Relaxed structures: TiRuRhAl

Films of TiRuRhAl with (110) faces were cut to different thicknesses. Each has the bulk's composition, and bare surfaces. The in-plane lattice was held at the bulk's, and all atoms relaxed.

The (110) surface of TiRuRhAl (F-43m), 4.3 Å film, relaxed in r2SCAN:
8
Lattice="6.0477 0 0 0 4.2764 0 0 0 15.1287" pbc="T T F"
Al 0.002 2.138 6.451
Rh 1.466 0 6.568
Ru 4.594 0 6.598
Ti 3.009 2.138 6.586
Ti 6.033 0 8.543
Ru 1.57 2.138 8.531
Rh 4.49 2.138 8.56
Al 3.026 0 8.677

The (110) surface of TiRuRhAl (F-43m), 4.3 Å film, relaxed in PBEsol:
8
Lattice="6.0221 0 0 0 4.2583 0 0 0 15.1287" pbc="T T F"
Al 0.002 2.129 6.437
Rh 1.462 0 6.575
Ru 4.58 0 6.609
Ti 2.989 2.129 6.586
Ti 6 0 8.543
Ru 1.569 2.129 8.52
Rh 4.474 2.129 8.553
Al 3.013 0 8.692

The (110) surface of TiRuRhAl (F-43m), 6.4 Å film, relaxed in r2SCAN:
12
Lattice="6.0477 0 0 0 4.2764 0 0 0 17.2573" pbc="T T F"
Al 0.002 2.138 6.388
Ti 3.037 2.138 6.549
Rh 1.473 0 6.592
Ru 4.565 0 6.585
Al 3.027 0 8.629
Ti 6.039 0 8.629
Ru 1.513 2.138 8.629
Rh 4.528 2.138 8.629
Rh 1.473 0 10.665
Ru 4.565 0 10.672
Ti 3.037 2.138 10.708
Al 0.002 2.138 10.869

The (110) surface of TiRuRhAl (F-43m), 6.4 Å film, relaxed in PBEsol:
12
Lattice="6.0221 0 0 0 4.2583 0 0 0 17.2573" pbc="T T F"
Al 0.003 2.129 6.381
Rh 1.465 0 6.6
Ru 4.546 0 6.596
Ti 3.026 2.129 6.56
Al 3.012 0 8.629
Ti 6.013 0 8.629
Ru 1.505 2.129 8.629
Rh 4.511 2.129 8.629
Rh 1.465 0 10.657
Ru 4.546 0 10.662
Ti 3.026 2.129 10.698
Al 0.003 2.129 10.876

The (110) surface of TiRuRhAl (F-43m), 8.5 Å film, relaxed in r2SCAN:
16
Lattice="6.0477 0 0 0 4.2764 0 0 0 19.3859" pbc="T T F"
Al 0.004 2.138 6.399
Ti 3.032 2.138 6.523
Rh 1.475 0 6.584
Ru 4.57 0 6.588
Al 3.027 0 8.615
Ti 6.038 0 8.593
Ru 1.518 2.138 8.608
Rh 4.528 2.138 8.628
Rh 1.504 0 10.758
Ru 4.542 0 10.778
Al 0.003 2.138 10.771
Ti 3.014 2.138 10.793
Ru 1.546 2.138 12.798
Rh 4.498 2.138 12.802
Ti 0.008 0 12.863
Al 3.028 0 12.987

The (110) surface of TiRuRhAl (F-43m), 8.5 Å film, relaxed in PBEsol:
16
Lattice="6.0221 0 0 0 4.2583 0 0 0 19.3859" pbc="T T F"
Al 0.005 2.129 6.395
Ti 3.021 2.129 6.533
Rh 1.467 0 6.599
Ru 4.554 0 6.607
Al 3.012 0 8.625
Ti 6.011 0 8.602
Ru 1.511 2.129 8.609
Rh 4.507 2.129 8.63
Rh 1.496 0 10.756
Ru 4.522 0 10.777
Al 0.001 2.129 10.761
Ti 3 2.129 10.784
Ru 1.543 2.129 12.779
Rh 4.478 2.129 12.787
Ti 0.01 0 12.853
Al 3.016 0 12.991

The (110) surface of TiRuRhAl (F-43m), 10.6 Å film, relaxed in r2SCAN:
20
Lattice="6.0477 0 0 0 4.2764 0 0 0 21.5146" pbc="T T F"
Al 0.005 2.138 6.391
Ti 3.034 2.138 6.523
Rh 1.481 0 6.579
Ru 4.568 0 6.581
Al 3.024 0 8.618
Ti 6.04 0 8.584
Ru 1.512 2.138 8.611
Rh 4.528 2.138 8.626
Rh 1.511 0 10.757
Ru 4.536 0 10.757
Al 0.003 2.138 10.757
Ti 3.017 2.138 10.757
Al 3.024 0 12.897
Ti 6.04 0 12.931
Ru 1.512 2.138 12.903
Rh 4.528 2.138 12.889
Rh 1.481 0 14.936
Ru 4.568 0 14.933
Ti 3.034 2.138 14.992
Al 0.005 2.138 15.123

The (110) surface of TiRuRhAl (F-43m), 10.6 Å film, relaxed in PBEsol:
20
Lattice="6.0221 0 0 0 4.2583 0 0 0 21.5146" pbc="T T F"
Al 0.006 2.129 6.395
Ti 3.024 2.129 6.541
Rh 1.474 0 6.598
Ru 4.552 0 6.601
Al 3.01 0 8.63
Ti 6.012 0 8.593
Ru 1.505 2.129 8.619
Rh 4.509 2.129 8.634
Rh 1.502 0 10.757
Ru 4.516 0 10.757
Al 0.003 2.129 10.757
Ti 3.004 2.129 10.757
Al 3.01 0 12.885
Ti 6.012 0 12.922
Ru 1.505 2.129 12.895
Rh 4.509 2.129 12.88
Rh 1.474 0 14.917
Ru 4.552 0 14.914
Ti 3.024 2.129 14.974
Al 0.006 2.129 15.12
